Relaxed structures: Ga5AlAs2Sb4

One point defect at a time was put into Ga5AlAs2Sb4: As-on-Ga antisite (site 1 of 5); Ga vacancy (site 3 of 5); Cu interstitial. The perfect cell has 24 atoms. Its lattice was held, and the atoms relaxed.

Ga5AlAs2Sb4 (Pmm2), relaxed in GAM (VASP):
{"group": "Pmm2", "cell": {"a": 4.355, "b": 4.364, "c": 18.423}, "sites": [["Al", "1a", 0, 0, 0.0074], ["As", "1b", 0, 0.5, 0.2571], ["As", "1c", 0.5, 0, 0.4091], ["Ga", "1a", 0, 0, 0.333], ["Ga", "1a", 0, 0, 0.6594], ["Ga", "1d", 0.5, 0.5, 0.1807], ["Ga", "1d", 0.5, 0.5, 0.4853], ["Ga", "1d", 0.5, 0.5, 0.8337], ["Sb", "1b", 0, 0.5, 0.5727], ["Sb", "1b", 0, 0.5, 0.9213], ["Sb", "1c", 0.5, 0, 0.0935], ["Sb", "1c", 0.5, 0, 0.7468]]}

Ga5AlAs2Sb4 (Pmm2), relaxed in r2SCAN+D3(BJ) (our DFT code):
{"group": "Pmm2", "cell": {"a": 4.218, "b": 4.221, "c": 17.812}, "sites": [["Al", "1a", 0, 0, 0.008], ["As", "1b", 0, 0.5, 0.2589], ["As", "1c", 0.5, 0, 0.4089], ["Ga", "1a", 0, 0, 0.3338], ["Ga", "1a", 0, 0, 0.6581], ["Ga", "1d", 0.5, 0.5, 0.1835], ["Ga", "1d", 0.5, 0.5, 0.4842], ["Ga", "1d", 0.5, 0.5, 0.8322], ["Sb", "1b", 0, 0.5, 0.5713], ["Sb", "1b", 0, 0.5, 0.9195], ["Sb", "1c", 0.5, 0, 0.0963], ["Sb", "1c", 0.5, 0, 0.7452]]}

A neutral As-on-Ga antisite (site 1 of 5) in Ga5AlAs2Sb4 (Pmm2), 24-atom cell, spin-polarized, relaxed in r2SCAN (our DFT code):
24
Lattice="-4.2391 4.2416 0 -4.2391 -4.2416 0 4.2391 0 17.9095" pbc="T T T"
Al -4.239 0 0.092
Al 0 0 0.092
Sb -6.359 -0.076 1.653
Sb -2.12 0.076 1.653
As -2.12 -2.121 3.306
Ga -2.12 2.121 3.325
As -4.358 -2.121 4.713
As -4.121 2.121 4.713
Ga -4.239 0 6.022
Ga 0 0 6.022
As -6.359 0.021 7.353
As -2.12 -0.021 7.353
Ga -2.12 -2.121 8.714
Ga -2.12 2.121 8.672
Sb 0.01 -2.121 10.239
Sb -0.01 2.121 10.239
Ga -4.239 0 11.783
Ga 0 0 11.783
Sb -2.12 -0.008 13.333
Sb 2.12 0.008 13.333
Ga -2.12 -2.121 14.891
Ga -2.12 2.121 14.859
Sb 0.011 -2.121 16.431
Sb -0.011 2.121 16.431

A neutral As-on-Ga antisite (site 1 of 5) in Ga5AlAs2Sb4 (Pmm2), 24-atom cell, spin-polarized, relaxed in PBEsol (our DFT code):
24
Lattice="-4.2293 4.2311 0 -4.2293 -4.2311 0 4.2293 0 17.8428" pbc="T T T"
Al -4.229 0 0.104
Al 0 0 0.104
Sb -6.344 -0.09 1.665
Sb -2.115 0.09 1.665
As -2.115 -2.116 3.291
Ga -2.115 2.116 3.329
As -4.321 -2.116 4.682
As -4.137 2.116 4.682
Ga -4.229 0 5.992
Ga 0 0 5.992
As -6.344 0.013 7.312
As -2.115 -0.013 7.312
Ga -2.115 2.116 8.635
Ga -2.115 -2.116 8.665
Sb 0.007 -2.116 10.194
Sb -0.007 2.116 10.194
Ga -4.229 0 11.737
Ga 0 0 11.737
Sb -2.115 -0.007 13.285
Sb 2.115 0.007 13.285
Ga -2.115 -2.116 14.838
Ga -2.115 2.116 14.811
Sb 0.008 -2.116 16.379
Sb -0.008 2.116 16.379

A neutral As-on-Ga antisite (site 1 of 5) in Ga5AlAs2Sb4 (Pmm2), 24-atom cell, spin-polarized, relaxed in GAM (VASP):
24
Lattice="-4.3546 4.3636 0 -4.3546 -4.3636 0 4.3546 0 18.4228" pbc="T T T"
Al -4.355 0 0.09
Al 0 0 0.09
Sb -6.532 -0.059 1.665
Sb -2.177 0.059 1.665
As -2.177 -2.182 3.338
Ga -2.177 2.182 3.381
As -4.445 -2.182 4.795
As -4.264 2.182 4.795
Ga -4.355 0 6.175
Ga 0 0 6.175
As -6.532 0.016 7.563
As -2.177 -0.016 7.563
Ga -2.177 2.182 8.948
Ga -2.177 -2.182 8.972
Sb 0.004 -2.182 10.554
Sb -0.004 2.182 10.554
Ga -4.355 0 12.145
Ga 0 0 12.145
Sb -2.177 -0.004 13.746
Sb 2.177 0.004 13.746
Ga -2.177 -2.182 15.343
Ga -2.177 2.182 15.324
Sb 0.006 -2.182 16.94
Sb -0.006 2.182 16.94

A neutral As-on-Ga antisite (site 1 of 5) in Ga5AlAs2Sb4 (Pmm2), 24-atom cell, spin-polarized, relaxed in r2SCAN+D3(BJ) (our DFT code):
24
Lattice="-4.2179 4.221 0 -4.2179 -4.221 0 4.2179 0 17.8116" pbc="T T T"
Al -4.218 0 0.095
Al 0 0 0.095
Sb -6.327 -0.076 1.649
Sb -2.109 0.076 1.649
As -2.109 -2.11 3.296
Ga -2.109 2.11 3.308
As -4.336 -2.11 4.688
As -4.1 2.11 4.688
Ga -4.218 0 5.987
Ga 0 0 5.987
As -6.327 0.021 7.309
As -2.109 -0.021 7.309
Ga -2.109 2.11 8.619
Ga -2.109 -2.11 8.663
Sb 0.01 -2.11 10.18
Sb -0.01 2.11 10.18
Ga -4.218 0 11.716
Ga 0 0 11.716
Sb -2.109 -0.008 13.259
Sb 2.109 0.008 13.259
Ga -2.109 -2.11 14.81
Ga -2.109 2.11 14.778
Sb 0.011 -2.11 16.344
Sb -0.011 2.11 16.344

A neutral Ga vacancy (site 3 of 5) in Ga5AlAs2Sb4 (Pmm2), 24-atom cell, relaxed in r2SCAN (our DFT code):
23
Lattice="-4.2391 4.2416 0 -4.2391 -4.2416 0 4.2391 0 17.9095" pbc="T T T"
Al -4.255 -0.006 0.173
Al -0.016 0.011 0.173
Sb -6.352 0.012 1.773
Sb -2.113 -0.007 1.773
Ga -2.043 -2.118 3.371
Ga -2.023 2.123 3.362
As -4.132 2.123 4.717
As -4.123 -2.118 4.755
Ga -4.075 0.034 6.129
Ga 0.164 -0.029 6.129
As -1.942 -0.108 7.538
As -6.181 0.113 7.538
Ga -1.419 2.123 8.208
Sb -0.983 -2.118 10.015
Sb 0.319 2.123 10.326
Ga -0.253 -0.095 11.698
Ga -4.493 0.1 11.698
Sb 1.892 -0.1 13.301
Sb -2.347 0.105 13.301
Ga -2.272 -2.118 14.784
Ga -2.23 2.123 14.989
Sb -0.158 -2.118 16.459
Sb -0.06 2.123 16.482

A neutral Ga vacancy (site 3 of 5) in Ga5AlAs2Sb4 (Pmm2), 24-atom cell, relaxed in PBEsol (our DFT code):
23
Lattice="-4.2293 4.2311 0 -4.2293 -4.2311 0 4.2293 0 17.8428" pbc="T T T"
Al -4.245 -0.008 0.171
Al -0.016 0.013 0.171
Sb -6.34 0.016 1.776
Sb -2.11 -0.011 1.776
Ga -2.045 -2.113 3.384
Ga -2.024 2.118 3.362
As -4.127 2.118 4.723
As -4.128 -2.113 4.766
Ga -4.081 0.032 6.139
Ga 0.149 -0.027 6.139
As -1.955 -0.14 7.555
As -6.184 0.145 7.555
Ga -1.419 2.118 8.175
Sb -0.975 -2.113 9.925
Sb -3.889 -2.113 10.269
Ga -0.238 -0.109 11.62
Ga -4.467 0.114 11.62
Sb 1.9 -0.107 13.223
Sb -2.329 0.112 13.223
Ga -2.263 -2.113 14.696
Ga -2.215 2.118 14.928
Sb -0.163 -2.113 16.38
Sb -0.046 2.118 16.41

A neutral Ga vacancy (site 3 of 5) in Ga5AlAs2Sb4 (Pmm2), 24-atom cell, relaxed in GAM (VASP):
23
Lattice="-4.3546 4.3636 0 -4.3546 -4.3636 0 4.3546 0 18.4228" pbc="T T T"
Al -4.37 -0.003 0.172
Al -0.015 0.008 0.172
Sb -6.517 0.009 1.77
Sb -2.163 -0.004 1.77
Ga -2.091 -2.179 3.401
Ga -2.07 2.184 3.4
As -4.208 -2.179 4.834
As -4.229 2.184 4.797
Ga -4.145 0.037 6.257
Ga 0.209 -0.032 6.257
As -1.942 -0.095 7.71
As -6.297 0.1 7.71
Ga -1.429 2.184 8.431
Sb -1.075 -2.179 10.382
Sb 0.29 2.184 10.67
Ga -0.298 -0.087 12.092
Ga -4.653 0.092 12.092
Sb 1.915 -0.095 13.738
Sb -2.44 0.1 13.738
Ga -2.351 -2.179 15.276
Ga -2.312 2.184 15.449
Sb -0.156 -2.179 16.982
Sb -0.086 2.184 16.997

A neutral Ga vacancy (site 3 of 5) in Ga5AlAs2Sb4 (Pmm2), 24-atom cell, relaxed in r2SCAN+D3(BJ) (our DFT code):
23
Lattice="-4.2179 4.221 0 -4.2179 -4.221 0 4.2179 0 17.8116" pbc="T T T"
Al -4.234 -0.006 0.172
Al -0.017 0.011 0.172
Sb -6.324 0.012 1.768
Sb -2.106 -0.007 1.768
Ga -2.043 -2.108 3.363
Ga -2.022 2.113 3.353
As -4.117 -2.108 4.74
As -4.125 2.113 4.702
Ga -4.076 0.034 6.11
Ga 0.141 -0.029 6.11
As -1.957 -0.114 7.513
As -6.175 0.119 7.513
Ga -1.433 2.113 8.178
Sb -0.946 -2.108 9.934
Sb -3.879 -2.108 10.254
Ga -0.231 -0.098 11.617
Ga -4.449 0.103 11.617
Sb 1.902 -0.103 13.215
Sb -2.316 0.108 13.215
Ga -2.251 -2.108 14.69
Ga -2.208 2.113 14.903
Sb -0.153 -2.108 16.362
Sb -0.049 2.113 16.387

A neutral Cu interstitial in Ga5AlAs2Sb4 (Pmm2), 24-atom cell, relaxed in r2SCAN (our DFT code):
25
Lattice="-4.2391 4.2416 0 -4.2391 -4.2416 0 4.2391 0 17.9095" pbc="T T T"
Al -4.309 0.021 0.14
Al -0.07 0.048 0.14
Sb -6.429 0.034 1.745
Sb -2.19 0.034 1.745
Cu -4.309 -2.086 1.79
Ga -2.151 -2.086 3.365
Ga -2.228 2.155 3.365
As -4.309 -2.086 4.651
As -4.309 2.155 4.7
Ga -4.309 0.03 6.022
Ga -0.07 0.039 6.022
As -6.429 0.034 7.35
As -2.19 0.034 7.35
Ga -2.187 -2.086 8.696
Ga -2.192 2.155 8.696
Sb -0.07 -2.086 10.243
Sb -0.07 2.155 10.244
Ga -4.309 0.037 11.791
Ga -0.07 0.032 11.791
Sb -2.19 0.034 13.346
Sb 2.049 0.034 13.346
Ga -2.203 -2.086 14.892
Ga -2.177 2.155 14.892
Sb -0.07 -2.086 16.44
Sb -0.07 2.155 16.471

A neutral Cu interstitial in Ga5AlAs2Sb4 (Pmm2), 24-atom cell, relaxed in PBEsol (our DFT code):
25
Lattice="-4.2293 4.2311 0 -4.2293 -4.2311 0 4.2293 0 17.8428" pbc="T T T"
Al -4.299 0.018 0.134
Al -0.07 0.051 0.134
Sb -6.414 0.034 1.74
Sb -2.185 0.034 1.74
Cu -4.299 -2.081 1.853
Ga -2.13 -2.081 3.354
Ga -2.239 2.15 3.354
As -4.299 -2.081 4.612
As -4.299 2.15 4.692
Ga -4.299 0.022 5.993
Ga -0.07 0.047 5.993
As -6.414 0.034 7.319
As -2.185 0.034 7.319
Ga -2.181 -2.081 8.656
Ga -2.188 2.15 8.656
Sb -0.07 -2.081 10.204
Sb -0.07 2.15 10.203
Ga -4.299 0.037 11.742
Ga -0.07 0.032 11.742
Sb -2.185 0.034 13.294
Sb 2.045 0.034 13.294
Ga -2.199 -2.081 14.835
Ga -2.17 2.15 14.835
Sb -0.07 -2.081 16.379
Sb -0.07 2.15 16.413

A neutral Cu interstitial in Ga5AlAs2Sb4 (Pmm2), 24-atom cell, relaxed in GAM (VASP):
25
Lattice="-4.3546 4.3636 0 -4.3546 -4.3636 0 4.3546 0 18.4228" pbc="T T T"
Al -0.072 0.01 0.143
Al -4.427 0.061 0.143
Cu -4.427 -2.146 1.533
Sb -6.604 0.035 1.756
Sb -2.249 0.035 1.756
Ga -2.246 -2.146 3.429
Ga -2.253 2.217 3.429
As -4.427 -2.146 4.779
As -4.427 2.217 4.788
Ga -4.427 0.042 6.194
Ga -0.072 0.029 6.194
As -6.604 0.035 7.58
As -2.249 0.035 7.58
Ga -2.251 -2.146 8.976
Ga -2.247 2.217 8.976
Sb -0.072 -2.146 10.571
Sb -0.072 2.217 10.578
Ga -4.427 0.038 12.162
Ga -0.072 0.033 12.162
Sb -2.249 0.035 13.77
Sb 2.105 0.035 13.77
Ga -2.258 -2.146 15.359
Ga -2.241 2.217 15.359
Sb -0.072 -2.146 16.989
Sb -0.072 2.217 16.97

A neutral Cu interstitial in Ga5AlAs2Sb4 (Pmm2), 24-atom cell, relaxed in r2SCAN+D3(BJ) (our DFT code):
25
Lattice="-4.2179 4.221 0 -4.2179 -4.221 0 4.2179 0 17.8116" pbc="T T T"
Al -4.288 0.023 0.141
Al -0.07 0.046 0.141
Sb -6.397 0.034 1.74
Sb -2.179 0.034 1.74
Cu -4.288 -2.076 1.782
Ga -2.138 -2.076 3.352
Ga -2.22 2.145 3.352
As -4.288 -2.076 4.626
As -4.288 2.145 4.678
Ga -4.288 0.028 5.988
Ga -0.07 0.04 5.988
As -6.397 0.034 7.306
As -2.179 0.034 7.306
Ga -2.176 -2.076 8.643
Ga -2.181 2.145 8.643
Sb -0.07 -2.076 10.184
Sb -0.07 2.145 10.185
Ga -4.288 0.037 11.724
Ga -0.07 0.031 11.724
Sb -2.179 0.034 13.273
Sb 2.039 0.034 13.273
Ga -2.191 -2.076 14.811
Ga -2.166 2.145 14.811
Sb -0.07 -2.076 16.352
Sb -0.07 2.145 16.382
